MgTa2O6 (Amm2)

MgTa2O6 was derived from MgV2O6 (Amm2) by replacing V by Ta.

Method
Structure relaxed by PBEsol in the program VASP. Also run on that structure: the hybrid HSE06 (our DFT code). Relaxed separately: the machine-learned potential MACE-MPA-0+D3(BJ).

Computing times, on virtual CPUs of a shared Intel Xeon (Granite Rapids) server
Method | k-points | One run
PBEsol (VASP) | 6×6×6 | not given
r2SCAN (our DFT code) | 6×6×6 | 87 s on 1 CPU
HSE06 (our DFT code) | 3×3×3 | 43 s on 2 CPUs
MACE-MPA-0+D3(BJ) | n/a | under 1 s on 1 CPU
One run is the wall time to compute the 9-atom cell from scratch, at fixed geometry with those k-points, plus any analysis of its bands, orbitals and charges, which differs between methods.

Structure
The crystal is orthorhombic (Amm2). Its primitive cell in POSCAR format:
MgTa2O6
1.0
5.4916 0 0
0 -2.7564 -5.0879
0 2.7564 -5.0879
O Mg Ta
6 1 2
Direct
0.7617 0.7646 0.2259
0.2383 0.2259 0.7646
0.7617 0.2259 0.7646
0.2383 0.7646 0.2259
0.5 0.7658 0.7658
0 0.2441 0.2441
0 0.4334 0.4334
0.5 0.9365 0.9365
0 0.0672 0.0672

Mg has 5 O at 1.93 to 2.08 Å; Ta has 5 O at 1.74 to 2.01 Å.

Properties
Property | Method and value
Band gap (eV) | PBEsol gives 3.59, HSE06 gives 5.29
Formation energy (eV/atom) | PBEsol gives −2.729
Volume per atom (Å³) | PBEsol gives 17.11, MACE-MPA-0+D3(BJ) gives 17.25
Mean static permittivity | PBEsol gives 6.2
Bulk modulus (GPa) | PBEsol gives 60
Mean electronic permittivity | PBEsol gives 2.92

In PBEsol the gap is nearly direct; the valence edge is mainly O p; the conduction edge is mainly Ta d.

Experiment
A sample of this composition has been made, with a cell that fits P42/mnm (quoted by Law et al., 2014).

Stability
At 0 K, PBEsol finds no imaginary vibration at the zone centre, though MACE-MPA-0+D3(BJ) finds it unstable against strain.